Relaxed structures: WMoSSe3

One point defect at a time was put into WMoSSe3: S-on-Se antisite (site 2 of 3); Mo-on-Se antisite (site 2 of 3). The perfect cell has 48 atoms. Its lattice was held, and the atoms relaxed.

WMoSSe3 (Pmm2), relaxed in r2SCAN+rVV10:
{"group": "Pmm2", "cell": {"a": 3.271, "b": 12.984, "c": 5.663}, "sites": [["Mo", "1b", 0, 0.5, 0.6742], ["Mo", "1c", 0.5, 0, 0.832], ["S", "2h", 0.5, 0.3814, 0.8332], ["Se", "2g", 0, 0.1291, 0.6673], ["Se", "2g", 0, 0.3722, 0.3333], ["Se", "2h", 0.5, 0.1285, 0.1666], ["W", "1a", 0, 0, 0.335], ["W", "1d", 0.5, 0.5, 0.1581]]}

A neutral S-on-Se antisite (site 2 of 3) in WMoSSe3 (Pmm2), 48-atom cell, relaxed in r2SCAN+rVV10:
48
Lattice="-6.542 0 -5.6627 6.542 0 -5.6627 0 -12.9839 0" pbc="T T T"
Se 0 -8.179 -9.437
S 0 -4.983 -9.444
W 0 -0.002 -9.428
Se 0 -1.683 -7.551
Se -3.271 -11.312 -7.547
Se 0 -11.311 -7.546
Se 3.271 -11.312 -7.547
Mo -3.272 -6.478 -7.505
Mo 0 -6.488 -7.533
Mo 3.272 -6.478 -7.505
Se -3.271 -1.68 -7.547
Se 3.271 -1.68 -7.547
S -4.908 -8.019 -6.604
S -1.635 -8.017 -6.609
S 1.635 -8.017 -6.609
S 4.908 -8.019 -6.604
S -4.914 -4.941 -6.593
S -1.629 -4.939 -6.62
S 1.629 -4.939 -6.62
S 4.914 -4.941 -6.593
Mo -4.907 -0.004 -6.613
Mo -1.635 -0.005 -6.614
Mo 1.635 -0.005 -6.614
Mo 4.907 -0.004 -6.613
W -4.928 -6.487 -4.754
W -1.636 -6.473 -4.772
W 1.636 -6.473 -4.772
W 4.928 -6.487 -4.754
Se -4.906 -11.319 -4.719
Se -1.636 -11.32 -4.719
Se 1.636 -11.32 -4.719
Se 4.906 -11.319 -4.719
Se -4.91 -1.675 -4.718
Se -1.636 -1.673 -4.72
Se 1.636 -1.673 -4.72
Se 4.91 -1.675 -4.718
Se -3.27 -8.134 -3.775
Se 0 -8.133 -3.779
Se 3.27 -8.134 -3.775
Se -3.286 -4.822 -3.776
Se 0 -4.817 -3.775
Se 3.286 -4.822 -3.776
W -3.272 -0.005 -3.766
W 0 -0.004 -3.765
W 3.272 -0.005 -3.766
Se 0 -11.311 -1.884
Se 0 -1.68 -1.884
Mo 0 -6.48 -1.844

A neutral S-on-Se antisite (site 2 of 3) in WMoSSe3 (Pmm2), 48-atom cell, relaxed in rVV10:
48
Lattice="-6.6403 0 -5.7478 6.6403 0 -5.7478 0 -13.0076 0" pbc="T T T"
Se 0 -8.221 -9.577
S 0 -4.975 -9.585
W 0 -0.003 -9.569
Se -3.32 -11.304 -7.66
Se 0 -11.303 -7.659
Se 3.32 -11.304 -7.66
Se -3.32 -1.712 -7.659
Se 0 -1.716 -7.664
Se 3.32 -1.712 -7.659
Mo -3.321 -6.489 -7.614
Mo 0 -6.499 -7.645
Mo 3.321 -6.489 -7.614
S -4.982 -8.051 -6.703
S 4.982 -8.051 -6.703
S -1.659 -8.049 -6.709
S 1.659 -8.049 -6.709
S -4.987 -4.931 -6.693
S -1.653 -4.929 -6.721
S 1.653 -4.929 -6.721
S 4.987 -4.931 -6.693
Mo -4.98 -0.005 -6.713
Mo -1.659 -0.005 -6.715
Mo 1.659 -0.005 -6.715
Mo 4.98 -0.005 -6.713
Se -4.979 -11.312 -4.792
Se -1.661 -11.313 -4.792
Se 1.661 -11.313 -4.792
Se 4.979 -11.312 -4.792
W -5.003 -6.497 -4.827
W -1.661 -6.484 -4.847
W 1.661 -6.484 -4.847
W 5.003 -6.497 -4.827
Se -4.984 -1.707 -4.79
Se -1.66 -1.703 -4.792
Se 1.66 -1.703 -4.792
Se 4.984 -1.707 -4.79
Se -3.319 -8.175 -3.83
Se 0 -8.174 -3.834
Se 3.319 -8.175 -3.83
Se -3.336 -4.804 -3.831
Se 0 -4.8 -3.83
Se 3.336 -4.804 -3.831
W -3.321 -0.005 -3.822
W 0 -0.004 -3.821
W 3.321 -0.005 -3.822
Se 0 -11.303 -1.911
Mo 0 -6.491 -1.868
Se 0 -1.711 -1.911

A neutral Mo-on-Se antisite (site 2 of 3) in WMoSSe3 (Pmm2), 48-atom cell, spin-polarized, relaxed in r2SCAN+rVV10:
48
Lattice="-6.542 0 -5.6627 6.542 0 -5.6627 0 -12.9839 0" pbc="T T T"
Mo 0 -4.54 -9.547
Se 0 -8.21 -9.4
W 0 -0.011 -9.434
Se -3.271 -11.342 -7.554
Se 3.271 -11.342 -7.554
Se -3.275 -1.714 -7.553
Se 0 -1.719 -7.572
Se 3.275 -1.714 -7.553
Se 0 -11.34 -7.543
Mo -3.283 -6.456 -7.476
Mo 0 -6.485 -7.537
Mo 3.283 -6.456 -7.476
S -4.921 -8.019 -6.615
S -1.651 -7.991 -6.591
S 1.651 -7.991 -6.591
S 4.921 -8.019 -6.615
S -1.622 -4.916 -6.639
S 1.622 -4.916 -6.639
Mo -4.911 -0.035 -6.623
Mo -1.638 -0.042 -6.623
Mo 1.638 -0.042 -6.623
Mo 4.911 -0.035 -6.623
S -4.969 -4.936 -6.549
S 4.969 -4.936 -6.549
W -1.657 -6.442 -4.767
W 1.657 -6.442 -4.767
Se -1.638 -11.351 -4.728
Se 1.638 -11.351 -4.728
Se -4.9 -11.343 -4.729
Se 4.9 -11.343 -4.729
W -4.983 -6.513 -4.733
W 4.983 -6.513 -4.733
Se -4.923 -1.699 -4.722
Se -1.637 -1.706 -4.726
Se 1.637 -1.706 -4.726
Se 4.923 -1.699 -4.722
Se 0 -8.1 -3.812
Se 0 -4.8 -3.778
W -3.272 -0.038 -3.77
W 0 -0.036 -3.776
W 3.272 -0.038 -3.77
Se -3.268 -8.113 -3.747
Se 3.268 -8.113 -3.747
Se -3.37 -4.801 -3.735
Se 3.37 -4.801 -3.735
Se 0 -11.338 -1.897
Mo 0 -6.474 -1.857
Se 0 -1.711 -1.897

A neutral Mo-on-Se antisite (site 2 of 3) in WMoSSe3 (Pmm2), 48-atom cell, spin-polarized, relaxed in rVV10:
48
Lattice="-6.6403 0 -5.7478 6.6403 0 -5.7478 0 -13.0076 0" pbc="T T T"
Mo 0 -4.55 -9.62
W 0 -0.006 -9.581
Se 0 -8.261 -9.541
Se -3.321 -11.327 -7.671
Se 0 -11.327 -7.661
Se 3.321 -11.327 -7.671
Mo 0 -6.505 -7.656
Se -3.326 -1.739 -7.67
Se 0 -1.747 -7.691
Se 3.326 -1.739 -7.67
Mo -3.342 -6.475 -7.582
Mo 3.342 -6.475 -7.582
S -5 -8.054 -6.704
S 5 -8.054 -6.704
S -1.68 -8.032 -6.692
S 1.68 -8.032 -6.692
S -1.653 -4.916 -6.743
S 1.653 -4.916 -6.743
Mo -4.985 -0.029 -6.729
Mo -1.664 -0.036 -6.729
Mo 1.664 -0.036 -6.729
Mo 4.985 -0.029 -6.729
S -5.045 -4.93 -6.646
S 5.045 -4.93 -6.646
Se -4.974 -11.329 -4.807
Se -1.663 -11.336 -4.806
Se 1.663 -11.336 -4.806
Se 4.974 -11.329 -4.807
W -5.064 -6.517 -4.794
W -1.678 -6.465 -4.841
W 1.678 -6.465 -4.841
W 5.064 -6.517 -4.794
Se -4.996 -1.725 -4.799
Se -1.662 -1.73 -4.803
Se 1.662 -1.73 -4.803
Se 4.996 -1.725 -4.799
Se 0 -8.153 -3.862
Se -3.318 -8.156 -3.801
Se 3.318 -8.156 -3.801
Se -3.404 -4.792 -3.787
Se 0 -4.79 -3.835
Se 3.404 -4.792 -3.787
W -3.321 -0.03 -3.83
W 0 -0.028 -3.838
W 3.321 -0.03 -3.83
Se 0 -11.322 -1.93
Mo 0 -6.49 -1.88
Se 0 -1.736 -1.931
